Relaxed structures: GeAs2Te4

In GeAs2Te4, one As atom in 8 was replaced by Cl, In or Au. All runs used one cell of 28 atoms, in which the atoms and the lattice relaxed.

GeAs2Te4 (R-3m), relaxed in rev-vdW-DF2 (VASP):
{"group": "R-3m", "cell": {"a": 4.122, "c": 39.671}, "sites": [["As", "6c", 0, 0, 0.4243], ["Ge", "3a", 0, 0, 0], ["Te", "6c", 0, 0, 0.1308], ["Te", "6c", 0, 0, 0.2891]]}

Cl substituting for As in GeAs2Te4 (R-3m), 1 in 8, relaxed in rev-vdW-DF2 (VASP):
28
Lattice="-4.1655 7.2085 -0.0026 -4.1952 -7.2256 0.0065 4.1696 -2.4051 12.9159" pbc="T T T"
Ge -0.007 0.012 0.008
Ge -4.25 0.009 0.097
Ge -2.161 3.658 0.061
Te -4.225 -2.534 1.504
Te -1.981 1.315 1.53
Te -4.091 4.8 1.745
Te -6.188 1.17 1.752
As -6.425 -1.225 3.618
As -4.172 -4.871 3.738
Cl -2.635 -0.928 3.666
As -4.267 2.33 3.795
Te 0.122 -0.013 5.245
Te -2.017 3.569 5.179
Te -2.018 -3.725 5.277
Te -4.306 0.039 5.493
Te -2.01 -6.053 7.51
Te -4.124 -2.482 7.747
Te 0.079 -2.447 7.675
Te -1.987 1.211 7.738
As -0.027 -4.817 9.23
As 2.045 -1.214 9.197
As -2.116 -1.211 9.386
As -0.173 2.465 9.46
Te 0.094 -0.081 11.046
Te 0.112 -7.268 11.082
Te -1.959 -3.622 11.059
Te 2.151 -3.624 11.131
Ge 1.992 -6.056 12.844

Cl substituting for As in GeAs2Te4 (R-3m), 1 in 8, relaxed in SCAN+rVV10 (VASP):
28
Lattice="-4.1233 7.1538 0.0131 -4.1691 -7.1803 -0.0021 4.1215 -2.3621 12.6362" pbc="T T T"
Ge -2.095 3.632 0.018
Ge -4.215 -0.009 0.064
Te -4.181 -2.542 1.493
Te -1.938 1.318 1.495
Te -6.126 1.14 1.735
Te -4.022 4.732 1.712
As -4.193 -4.825 3.571
As -6.355 -1.216 3.577
Cl -2.607 -0.907 3.598
As -4.253 2.339 3.687
Te -1.989 3.533 5.08
Te -2.003 -3.72 5.185
Te 0.146 -0.006 5.158
Te -4.268 0.042 5.412
Te -2.021 -5.997 7.357
Te 0.069 -2.407 7.489
Te -4.111 -2.437 7.573
Te -1.995 1.227 7.565
As -0.066 -4.748 9.046
As 1.99 -1.18 9.05
As -2.126 -1.172 9.17
As -0.203 2.48 9.244
Te 0.085 -7.201 10.836
Te -1.967 -3.57 10.83
Te 0.071 -0.065 10.834
Te 2.115 -3.59 10.917
Ge 1.98 -6.008 12.59
Ge -4.172 -2.386 12.636

In substituting for As in GeAs2Te4 (R-3m), 1 in 8, relaxed in rev-vdW-DF2 (VASP):
{"group": "R3m", "cell": {"a": 8.264, "c": 39.796}, "sites": [["As", "3a", 0, 0, 0.0754], ["As", "9b", 0.0033, 0.5016, 0.925], ["As", "9b", 0.1668, 0.3336, 0.409], ["Ge", "3a", 0, 0, 0.4982], ["Ge", "9b", 0.0002, 0.5001, 0.5], ["In", "3a", 0, 0, 0.9244], ["Te", "3a", 0, 0, 0.2111], ["Te", "3a", 0, 0, 0.3704], ["Te", "3a", 0, 0, 0.6309], ["Te", "3a", 0, 0, 0.7896], ["Te", "9b", 0.0001, 0.5, 0.3691], ["Te", "9b", 0.0021, 0.5011, 0.7887], ["Te", "9b", 0.004, 0.502, 0.2101], ["Te", "9b", 0.1728, 0.3456, 0.9649]]}

In substituting for As in GeAs2Te4 (R-3m), 1 in 8, relaxed in r2SCAN+rVV10 (VASP):
{"group": "R3m", "cell": {"a": 8.197, "c": 40.465}, "sites": [["As", "3a", 0, 0, 0.9226], ["As", "9b", 0.0002, 0.5001, 0.9224], ["As", "9b", 0.1685, 0.3371, 0.4101], ["Ge", "3a", 0, 0, 0.5021], ["Ge", "9b", 0.1669, 0.3337, 0.8333], ["In", "3a", 0, 0, 0.078], ["Te", "3a", 0, 0, 0.2094], ["Te", "3a", 0, 0, 0.372], ["Te", "3a", 0, 0, 0.6268], ["Te", "3a", 0, 0, 0.7901], ["Te", "9b", 0.0001, 0.5001, 0.6278], ["Te", "9b", 0.0118, 0.5059, 0.3716], ["Te", "9b", 0.1676, 0.3351, 0.5434], ["Te", "9b", 0.1683, 0.3366, 0.1243]]}

In substituting for As in GeAs2Te4 (R-3m), 1 in 8, relaxed in SCAN+rVV10 (VASP):
{"group": "R3m", "cell": {"a": 8.164, "c": 40.073}, "sites": [["As", "3a", 0, 0, 0.078], ["As", "9b", 0.0023, 0.5011, 0.9225], ["As", "9b", 0.1672, 0.3344, 0.4108], ["Ge", "3a", 0, 0, 0.499], ["Ge", "9b", 0.167, 0.3341, 0.8329], ["In", "3a", 0, 0, 0.924], ["Te", "3a", 0, 0, 0.21], ["Te", "3a", 0, 0, 0.3732], ["Te", "3a", 0, 0, 0.6279], ["Te", "3a", 0, 0, 0.7901], ["Te", "9b", 0.0015, 0.5007, 0.7895], ["Te", "9b", 0.003, 0.5015, 0.2094], ["Te", "9b", 0.167, 0.334, 0.7052], ["Te", "9b", 0.1743, 0.3486, 0.9621]]}

Au substituting for As in GeAs2Te4 (R-3m), 1 in 8, relaxed in rev-vdW-DF2 (VASP):
{"group": "R3m", "cell": {"a": 8.237, "c": 38.928}, "sites": [["As", "3a", 0, 0, 0.0775], ["As", "9b", 0.0048, 0.5024, 0.927], ["As", "9b", 0.1671, 0.3342, 0.4063], ["Au", "3a", 0, 0, 0.9257], ["Ge", "3a", 0, 0, 0.5042], ["Ge", "9b", 0.0008, 0.5004, 0.4997], ["Te", "3a", 0, 0, 0.2112], ["Te", "3a", 0, 0, 0.3645], ["Te", "3a", 0, 0, 0.6336], ["Te", "3a", 0, 0, 0.7876], ["Te", "9b", 0.1668, 0.3335, 0.9659], ["Te", "9b", 0.168, 0.3359, 0.1217], ["Te", "9b", 0.1682, 0.3364, 0.7], ["Te", "9b", 0.1698, 0.3396, 0.5448]]}

Au substituting for As in GeAs2Te4 (R-3m), 1 in 8, relaxed in r2SCAN+rVV10 (VASP):
{"group": "R3m", "cell": {"a": 8.165, "c": 39.334}, "sites": [["As", "3a", 0, 0, 0.0812], ["As", "9b", 0.0065, 0.5032, 0.926], ["As", "9b", 0.1681, 0.3362, 0.4063], ["Au", "3a", 0, 0, 0.9261], ["Ge", "3a", 0, 0, 0.5068], ["Ge", "9b", 0.0002, 0.5001, 0.4991], ["Te", "3a", 0, 0, 0.2105], ["Te", "3a", 0, 0, 0.3662], ["Te", "3a", 0, 0, 0.6321], ["Te", "3a", 0, 0, 0.7884], ["Te", "9b", 0.1675, 0.3349, 0.1224], ["Te", "9b", 0.1684, 0.3369, 0.7016], ["Te", "9b", 0.1687, 0.3374, 0.9639], ["Te", "9b", 0.1697, 0.3394, 0.5436]]}

Au substituting for As in GeAs2Te4 (R-3m), 1 in 8, relaxed in SCAN+rVV10 (VASP):
{"group": "R3m", "cell": {"a": 8.148, "c": 38.154}, "sites": [["As", "3a", 0, 0, 0.9225], ["As", "9b", 0.0007, 0.5004, 0.9273], ["As", "9b", 0.1687, 0.3374, 0.4065], ["Au", "3a", 0, 0, 0.0735], ["Ge", "3a", 0, 0, 0.4957], ["Ge", "9b", 0.1672, 0.3344, 0.8336], ["Te", "3a", 0, 0, 0.2127], ["Te", "3a", 0, 0, 0.3658], ["Te", "3a", 0, 0, 0.6371], ["Te", "3a", 0, 0, 0.7886], ["Te", "9b", 0.0026, 0.5013, 0.634], ["Te", "9b", 0.003, 0.5015, 0.2117], ["Te", "9b", 0.0073, 0.5037, 0.7879], ["Te", "9b", 0.1673, 0.3347, 0.7003]]}
